Orthorhombic W2VC2Si from first principles

W2VC2Si was modelled from W2MoC2Si (Amm2; itself made from WC by substitution) by replacing Mo by V.

The geometry is from r2SCAN (500 eV cutoff) under symmetry constraints. Values from PBEsol follow a separate relaxation.

Computing times, on virtual CPUs of a shared AMD EPYC server
Method | k-points | One run
r2SCAN | 14×13×13 | 3.5 min on 1 CPU
PBEsol | 14×13×13 | 1.8 min on 1 CPU
r2SCAN+SOC | 14×13×13 | 3.1 min on 2 CPUs
HSE06 | 11×11×11 | 3.3 min on 8 CPUs
HSEsol+SOC | 11×11×11 | 5.8 min on 16 CPUs
PBEsol+DMFT (w2dynamics) | 12×12×12 | not given
One run is the wall time to compute the 6-atom cell from scratch, at fixed geometry with those k-points, plus any analysis of its bands, orbitals and charges, which differs between methods. DMFT's k-points and times are for primitive cells, which can have fewer atoms, and one run covers its bands and all the iterations of its loop.

The formation energy's elemental references include diamond-cubic C. The plasma energy is the unscreened one, from the bands' slopes on the Fermi surface, which was sampled on a fine grid of its own, and not on the k-mesh. It is not the plasmon's energy, which is shifted by transitions between bands. Among metals that have been measured, Drude fits to optical data mostly come within 10% of such values for simple and noble metals. They are up to about 40% lower for transition metals and their compounds, and lower still for strongly correlated ones. The mean over directions is a root mean square. Spin-orbit coupling can matter with W: in tests on metals with 5d elements, it lowered the plasma energy by 5% typically and 17% at most. The product ρλ of resistivity and mean free path follows from the Fermi surface alone, which was sampled on a fine grid of its own, and not on the k-mesh. It assumes one mean free path λ for all electrons, and gives neither ρ nor λ by itself. The smaller it is, the less resistivity a thin film's or wire's surfaces add. As a guide to real films it is rough: among metals that have been measured, fits to resistivity against thickness match it for some, and are larger for most, at times tenfold. The mean over directions is a harmonic one. Spin-orbit coupling can matter with W: in tests on W and Pt, it raised ρλ by 10 to 25%.

The crystal is orthorhombic, Amm2 (No. 38), with a = 2.811 Å, b = 2.899 Å, c = 17.417 Å. Its sites are C 2b (1/2, 0, 0.7657), 2b (1/2, 0, 0.1182); Si 2b (1/2, 0, 0.4383); V 2a (0, 0, 0.0315); W 2a (0, 0, 0.3110), 2a (0, 0, 0.6686).

Property | r2SCAN | PBEsol
Formation energy (eV/atom) | −0.107 | −0.143
Volume per atom (Å³) | 11.83 | 11.66
Drude plasma energy (mean over directions), in eV | 2.99 | 3.06
Resistivity times mean free path, ρλ (mean over directions), in 10⁻¹⁶ Ω m² | 17.9 | 17.2

It has no band gap in r2SCAN, and the states at the Fermi level are mainly V d and W d. It has none in HSE06 or HSEsol+SOC either. Dynamical mean-field theory (PBEsol+DMFT in w2dynamics; U = 4.9 eV and J = 0.64 eV on V d) describes the paramagnet at 600 K. Such results depend on U and J. The paramagnet is a Fermi liquid. It has a mass enhancement of 1.1 and no large unscreened d moment.

At 0 K, the machine-learned potential MACE-MPA-0 finds no imaginary vibration in a supercell of 24 atoms.